Relaxed structures: TlHgInCl6

In TlHgInCl6, every Hg atom was replaced by Mg, Zn or Cd. Each began in the structure of TlHgInCl6, and the atoms and the lattice relaxed within its symmetry.

TlHgInCl6 (P312), relaxed in HSE06 (our DFT code):
{"group": "P312", "cell": {"a": 6.808, "c": 7.118}, "sites": [["Cl", "6l", 0.3167, 0.0281, 0.7064], ["Hg", "1f", "2/3", "1/3", 0.5], ["In", "1b", 0, 0, 0.5], ["Tl", "1c", "1/3", "2/3", 0]]}

TlHgInCl6 (P312), relaxed in optB88-vdW (VASP) (doubtful: it relaxed to a cell whose proportions differ from the given one's by over 8%):
{"group": "P312", "cell": {"a": 6.87, "c": 6.598}, "sites": [["Cl", "6l", 0.3168, 0.0341, 0.7287], ["Hg", "1f", "2/3", "1/3", 0.5], ["In", "1b", 0, 0, 0.5], ["Tl", "1c", "1/3", "2/3", 0]]}

TlMgInCl6 (P312), relaxed in PBEsol (our DFT code):
{"group": "P312", "cell": {"a": 6.517, "c": 6.986}, "sites": [["Cl", "6l", 0.336, 0.0378, 0.7058], ["In", "1b", 0, 0, 0.5], ["Mg", "1f", "2/3", "1/3", 0.5], ["Tl", "1c", "1/3", "2/3", 0]]}

TlMgInCl6 (P312), relaxed in optB88-vdW (VASP):
{"group": "P312", "cell": {"a": 6.601, "c": 6.784}, "sites": [["Cl", "6l", 0.338, 0.0459, 0.7152], ["In", "1b", 0, 0, 0.5], ["Mg", "1f", "2/3", "1/3", 0.5], ["Tl", "1c", "1/3", "2/3", 0]]}

TlZnInCl6 (P312), relaxed in PBEsol (our DFT code):
{"group": "P312", "cell": {"a": 6.442, "c": 7.016}, "sites": [["Cl", "6l", 0.342, 0.0401, 0.7028], ["In", "1b", 0, 0, 0.5], ["Tl", "1c", "1/3", "2/3", 0], ["Zn", "1f", "2/3", "1/3", 0.5]]}

TlZnInCl6 (P312), relaxed in r2SCAN (our DFT code):
{"group": "P312", "cell": {"a": 6.475, "c": 7.149}, "sites": [["Cl", "6l", 0.3407, 0.0389, 0.6996], ["In", "1b", 0, 0, 0.5], ["Tl", "1c", "1/3", "2/3", 0], ["Zn", "1f", "2/3", "1/3", 0.5]]}

TlZnInCl6 (P312), relaxed in optB88-vdW (VASP):
{"group": "P312", "cell": {"a": 6.551, "c": 6.82}, "sites": [["Cl", "6l", 0.3409, 0.0461, 0.7131], ["In", "1b", 0, 0, 0.5], ["Tl", "1c", "1/3", "2/3", 0], ["Zn", "1f", "2/3", "1/3", 0.5]]}

TlCdInCl6 (P312), relaxed in PBEsol (our DFT code):
{"group": "P312", "cell": {"a": 6.673, "c": 6.905}, "sites": [["Cd", "1f", "2/3", "1/3", 0.5], ["Cl", "6l", 0.3233, 0.0305, 0.7122], ["In", "1b", 0, 0, 0.5], ["Tl", "1c", "1/3", "2/3", 0]]}

TlCdInCl6 (P312), relaxed in r2SCAN (our DFT code):
{"group": "P312", "cell": {"a": 6.716, "c": 7.025}, "sites": [["Cd", "1f", "2/3", "1/3", 0.5], ["Cl", "6l", 0.3219, 0.0297, 0.7092], ["In", "1b", 0, 0, 0.5], ["Tl", "1c", "1/3", "2/3", 0]]}

TlCdInCl6 (P312), relaxed in optB88-vdW (VASP) (doubtful: it relaxed to a cell whose proportions differ from the given one's by over 8%):
{"group": "P312", "cell": {"a": 6.796, "c": 6.647}, "sites": [["Cd", "1f", "2/3", "1/3", 0.5], ["Cl", "6l", 0.3226, 0.038, 0.7254], ["In", "1b", 0, 0, 0.5], ["Tl", "1c", "1/3", "2/3", 0]]}

TlCdInCl6 (P312), held on the lattice of TlHgInCl6, relaxed in HSE06 (our DFT code):
{"group": "P312", "cell": {"a": 6.81, "c": 7.117}, "sites": [["Cd", "1f", "2/3", "1/3", 0.5], ["Cl", "6l", 0.3206, 0.0327, 0.7047], ["In", "1b", 0, 0, 0.5], ["Tl", "1c", "1/3", "2/3", 0]]}

TlCdInCl6 (P312), held on the lattice of TlHgInCl6, relaxed in PBEsol (our DFT code):
{"group": "P312", "cell": {"a": 6.734, "c": 6.859}, "sites": [["Cd", "1f", "2/3", "1/3", 0.5], ["Cl", "6l", 0.323, 0.0326, 0.7126], ["In", "1b", 0, 0, 0.5], ["Tl", "1c", "1/3", "2/3", 0]]}

TlCdInCl6 (P312), held on the lattice of TlHgInCl6, relaxed in r2SCAN (our DFT code):
{"group": "P312", "cell": {"a": 6.78, "c": 6.981}, "sites": [["Cd", "1f", "2/3", "1/3", 0.5], ["Cl", "6l", 0.3216, 0.0319, 0.7096], ["In", "1b", 0, 0, 0.5], ["Tl", "1c", "1/3", "2/3", 0]]}

TlCdInCl6 (P312), held on the lattice of TlHgInCl6, relaxed in optB88-vdW (VASP) (doubtful: it relaxed to a cell whose proportions differ from the given one's by over 8%):
{"group": "P312", "cell": {"a": 6.87, "c": 6.598}, "sites": [["Cd", "1f", "2/3", "1/3", 0.5], ["Cl", "6l", 0.3222, 0.0394, 0.7256], ["In", "1b", 0, 0, 0.5], ["Tl", "1c", "1/3", "2/3", 0]]}
